Relaxed structures: MnNi2Ge2

Films of MnNi2Ge2 with (001) faces were cut to different thicknesses. Each has the bulk's composition, and bare surfaces. The in-plane lattice was held at the bulk's, and all atoms relaxed.

The (001) surface of MnNi2Ge2 (Cmcm), 4.8 Å film, relaxed in LDA (VASP) (doubtful):
5
Lattice="3.8792 0 0 -1.8583 3.4051 0 0 0 15.7257" pbc="T T F"
Ge -0.332 2.499 6.523
Ni 1.602 1.351 6.692
Mn 3.516 0.216 7.863
Ni 1.602 1.351 9.034
Ge -0.332 2.499 9.203

The (001) surface of MnNi2Ge2 (Cmcm), 9.6 Å film, relaxed in LDA (VASP) (doubtful):
10
Lattice="3.8792 0 0 -1.8583 3.4051 0 0 0 20.5314" pbc="T T F"
Ge -0.249 2.45 6.408
Ni 1.678 1.307 6.828
Mn 3.6 0.165 7.742
Ge -0.254 2.453 9.054
Ni 1.681 1.304 9.216
Ni 0.34 2.101 11.315
Ge 2.274 0.952 11.477
Mn -1.579 3.24 12.79
Ni 0.343 2.099 13.703
Ge 2.27 0.955 14.123

The (001) surface of MnNi2Ge2 (Cmcm), 14.4 Å film, relaxed in LDA (VASP) (doubtful):
15
Lattice="3.8792 0 0 -1.8583 3.4051 0 0 0 25.3371" pbc="T T F"
Ge -0.333 2.5 6.457
Ni 1.596 1.355 6.823
Mn 3.512 0.218 7.761
Ni 1.59 1.359 9.175
Ge -0.342 2.505 9.156
Ge 2.371 0.895 11.331
Ni 0.437 2.043 11.466
Mn -1.5 3.193 12.669
Ni 0.437 2.043 13.871
Ge 2.371 0.895 14.006
Ni 1.59 1.359 16.162
Ge -0.342 2.505 16.181
Mn 3.512 0.218 17.577
Ni 1.596 1.355 18.514
Ge -0.333 2.5 18.88
